Computed properties of PdInSn (F-43m)

This crystal was derived from PdAl2 (Fm-3m) by replacing 50% of the Al by Sn in an ordered pattern, then replacing Al by In.

Method
r2SCAN: meta-GGA DFT (our DFT code), gave the structure
HSE06: hybrid DFT (our DFT code), relaxed for itself
PBEsol: plane-wave DFT (our DFT code), relaxed for itself
RPA@r2SCAN: random-phase approximation (VASP), at the r2SCAN geometry

Computing times, on virtual CPUs of a shared Intel Xeon server
Method | k-points | One run
r2SCAN (our DFT code) | 11×11×11 | 48 s on 1 CPU
r2SCAN (VASP) | 11×11×11 | not given
PBEsol (our DFT code) | 11×11×11 | 40 s on 1 CPU
MS-B86bl (VASP) | 11×11×11 | not given
r2SCAN+D3(BJ)-ATM (our DFT code) | 11×11×11 | 40 s on 1 CPU
HSE03 (our DFT code) | 9×9×9 | 72 s on 4 CPUs
HSE06 (our DFT code) | 9×9×9 | 60 s on 4 CPUs
RPA@r2SCAN (VASP) | n/a | not given
One run is the wall time to compute the 3-atom cell from scratch, at fixed geometry with those k-points, plus any analysis of its bands, orbitals and charges, which differs between methods. The RPA's time for a cell covers about twenty starts of its program, on the primitive cell and several k-meshes, which count as one run.

The RPA's numerical error is about 5 meV per atom in a crystal with a clear gap and 15 in one without, or at times three times that, so it doesn't resolve smaller differences. HSE06 tends to make a metal's bands too wide and its moments too large, so a GGA is often nearer to measurement. The density of states is a broadened average over interpolated bands, and can be 20% or more from the value at the Fermi level itself.

Structure
The crystal is cubic (F-43m). Its primitive cell in POSCAR format:
PdInSn
1.0
0 3.2129 3.2129
3.2129 0 3.2129
3.2129 3.2129 0
Sn In Pd
1 1 1
Direct
0.25 0.25 0.25
0.75 0.75 0.75
0 0 0

Stability
At 0 K, r2SCAN finds no imaginary vibration at the zone centre.

Properties
Property | Method and value
Formation energy (eV/atom) | r2SCAN gives −0.441, HSE06 gives −0.523, PBEsol gives −0.446, RPA@r2SCAN gives −0.454
Volume per atom (Å³) | r2SCAN gives 22.11, HSE06 gives 22.13, PBEsol gives 21.74
Bulk modulus (GPa) | HSE06 gives 83, PBEsol gives 90
Density of states at E_F (states/eV per atom) | r2SCAN gives 0.33, HSE06 gives 0.29, PBEsol gives 0.35
Shear modulus (GPa) | HSE06 gives 29, PBEsol gives 29
Debye temperature from elasticity (K) | HSE06 gives 221, PBEsol gives 219

It has no band gap in r2SCAN. It has none in HSE03 or HSE06 either.